Relaxed structures: Ti3Ga

In Ti3Ga, every Ti atom was replaced by Zr or Ta. Each began in the structure of Ti3Ga, and the atoms and the lattice relaxed within its symmetry.

Ti3Ga (Pm-3n), relaxed in SG4 (VASP):
{"group": "Pm-3n", "cell": {"a": 5.012}, "sites": [["Ga", "2a", 0, 0, 0], ["Ti", "6c", 0, 0.5, 0.25]]}

Ti3Ga (Pm-3n), relaxed in SCAN (VASP):
{"group": "Pm-3n", "cell": {"a": 5.054}, "sites": [["Ga", "2a", 0, 0, 0], ["Ti", "6c", 0, 0.5, 0.25]]}

Zr3Ga (Pm-3n), relaxed in SG4 (VASP):
{"group": "Pm-3n", "cell": {"a": 5.444}, "sites": [["Ga", "2a", 0, 0, 0], ["Zr", "6c", 0, 0.5, 0.25]]}

Zr3Ga (Pm-3n), relaxed in SCAN (VASP):
{"group": "Pm-3n", "cell": {"a": 5.492}, "sites": [["Ga", "2a", 0, 0, 0], ["Zr", "6c", 0, 0.5, 0.25]]}

Zr3Ga (Pm-3n), relaxed in HSE06 (our DFT code):
{"group": "Pm-3n", "cell": {"a": 5.498}, "sites": [["Ga", "2a", 0, 0, 0], ["Zr", "6c", 0, 0.5, 0.25]]}

Ta3Ga (Pm-3n), relaxed in SG4 (VASP):
{"group": "Pm-3n", "cell": {"a": 5.139}, "sites": [["Ga", "2a", 0, 0, 0], ["Ta", "6c", 0, 0.5, 0.25]]}

Ta3Ga (Pm-3n), relaxed in SCAN (VASP):
{"group": "Pm-3n", "cell": {"a": 5.122}, "sites": [["Ga", "2a", 0, 0, 0], ["Ta", "6c", 0, 0.5, 0.25]]}

Ta3Ga (Pm-3n), relaxed in HSE06 (our DFT code):
{"group": "Pm-3n", "cell": {"a": 5.164}, "sites": [["Ga", "2a", 0, 0, 0], ["Ta", "6c", 0, 0.5, 0.25]]}

Zr3Ga (Pm-3n), held on the lattice of Ti3Ga, relaxed in SG4 (VASP):
{"group": "Pm-3n", "cell": {"a": 5.012}, "sites": [["Ga", "2a", 0, 0, 0], ["Zr", "6c", 0, 0.5, 0.25]]}

Zr3Ga (Pm-3n), held on the lattice of Ti3Ga, relaxed in SCAN (VASP):
{"group": "Pm-3n", "cell": {"a": 5.054}, "sites": [["Ga", "2a", 0, 0, 0], ["Zr", "6c", 0, 0.5, 0.25]]}

Zr3Ga (Pm-3n), held on the lattice of Ti3Ga, relaxed in HSE06 (our DFT code):
{"group": "Pm-3n", "cell": {"a": 5.058}, "sites": [["Ga", "2a", 0, 0, 0], ["Zr", "6c", 0, 0.5, 0.25]]}
